Crystal record: MgBeSn2P4 (I-4)

The starting structure is a calculated one from the Open Quantum Materials Database.

The geometry is from HSE06 (VASP, 450 eV cutoff) under symmetry constraints. Single-point runs followed with r2SCAN+rVV10 (VASP). Values from r2SCAN (VASP) and the machine-learned potential SevenNet-0 follow a separate relaxation.

Computing times, on virtual CPUs of a shared Intel Xeon server
Method | k-points | One run
HSE06 (VASP) | 2×2×2 | 3.2 min on 1 CPU
r2SCAN (VASP) | 7×7×7 | 3 min on 2 CPUs
r2SCAN+rVV10 (VASP) | 7×7×7 | 6 min on 2 CPUs
mBEEF (VASP) | 7×7×7 | 3.2 min on 2 CPUs
SevenNet-0 | n/a | under 1 s on 1 CPU
One run is the wall time to compute the 8-atom cell from scratch, at fixed geometry with those k-points, plus any analysis of its bands, orbitals and charges, which differs between methods. Semilocal runs correct the energies, forces and stresses of HSE06 (VASP) for a coarse k-mesh, and a single run's time leaves them out.

The formation energy's elemental references include orthorhombic P. The HSE06 k-mesh is coarse, which can put its gap about 0.1 eV off.

{"space_group": "I-4 (No. 82)", "abc_angstrom": [5.591, 5.591, 11.314], "angles": [90, 90, 90], "sites": [["Be", "2d", 0.5, 0, 0.25], ["Mg", "2a", 0, 0, 0], ["P", "8g", 0.2747, 0.2258, 0.3653], ["Sn", "2b", 0, 0, 0.5], ["Sn", "2c", 0, 0.5, 0.25]]}

Mg has 4 P at 2.50 Å; Be has 4 P at 2.21 Å; Sn has 4 P at 2.51 to 2.53 Å.

Band gap (eV): HSE06 gives 1.97, r2SCAN gives 1.47, r2SCAN+rVV10 gives 1.47
Formation energy (eV/atom): HSE06 gives −0.308, r2SCAN gives −0.325, SevenNet-0 gives −0.256
Volume per atom (Å³): HSE06 gives 22.10, r2SCAN gives 22.29, SevenNet-0 gives 22.66
Bulk modulus (GPa): HSE06 gives 72, r2SCAN gives 71, SevenNet-0 gives 62
Harmonic-mean electron mass (m_e): r2SCAN gives 0.264
Harmonic-mean hole mass (m_e): r2SCAN gives 0.28

In HSE06 the gap is nearly direct; the valence edge is mainly P p; the conduction edge is mainly Sn s, P p and P s. The hybrid DD-r2SCANH in the program VASP has no result, as it needs a permittivity, and no sound one was reached.

At 0 K, PBEsol in the program VASP finds no imaginary vibration at the zone centre.